BeAg2SnTeS3 (P1)

This crystal was built from BeAg2SnS4 (I-4) by replacing 25% of the S by Te in an ordered pattern.

How was it computed?
Structure relaxed by HSE06 in the program VASP. Relaxed separately: r2SCAN (VASP) and the machine-learned potential PET-OMat-S.

Computing times, on virtual CPUs of a shared Intel Xeon server
Method | k-points | One run
HSE06 (VASP) | 3×3×3 | 6.3 min on 12 CPUs
r2SCAN (VASP) | 7×7×7 | 4 min on 6 CPUs
r2SCANh (VASP) | 3×3×3 | 7.7 min on 8 CPUs
PET-OMat-S | n/a | under 1 s on 1 CPU
One run is the wall time to compute the 8-atom cell from scratch, at fixed geometry with those k-points, plus any analysis of its bands, orbitals and charges, which differs between methods. Semilocal runs correct the energies, forces and stresses of HSE06 (VASP) and r2SCANh (VASP) for a coarse k-mesh, and a single run's time leaves them out.

Spin-orbit coupling is left out of the properties listed below, though the crystal holds Te. The formation energy's elemental references include the S8 molecule. The HSE06 k-mesh is coarse, which can put its gap about 0.05 eV off.

Where are the atoms?
Triclinic, P1 (No. 1), with a = 5.798 Å, b = 6.031 Å, c = 6.653 Å, α = 65.4°, β = 64.6°, γ = 89.9°
Be (0.536, 0.532, 0.978)
Te (0.167, 0.167, 0.222)
S (0.392, 0.812, 0.773), (0.604, 0.611, 0.230), (0.854, 0.415, 0.771)
Ag (0.985, 0.985, 0.985), (0.704, 0.243, 0.535)
Sn (0.257, 0.734, 0.505)

What is known of its stability?
At 0 K, PET-OMat-S finds no imaginary vibration in a supercell of 64 atoms. Its HSE06 energy of mixing from BeAg2SnS4 and BeAg2SnTe4 in the I-4 structure is +22 meV/atom.

What does the calculation predict?
Property | HSE06 | r2SCAN | PET-OMat-S
Band gap (eV) | 1.78 | 1.12 | n/a
Formation energy (eV/atom) | −0.449 | −0.453 | −0.374
Volume per atom (Å³) | 23.32 | 23.22 | 23.72
Bulk modulus (GPa) | n/a | n/a | 51
Harmonic-mean electron mass (m_e) | n/a | 0.178 | n/a
Harmonic-mean hole mass (m_e) | n/a | 0.33 | n/a

In HSE06 the gap is direct; the valence edge is mainly S p, Te p and Ag d. PBEsol in the program VASP disagrees on the band gap, giving 0.58 eV.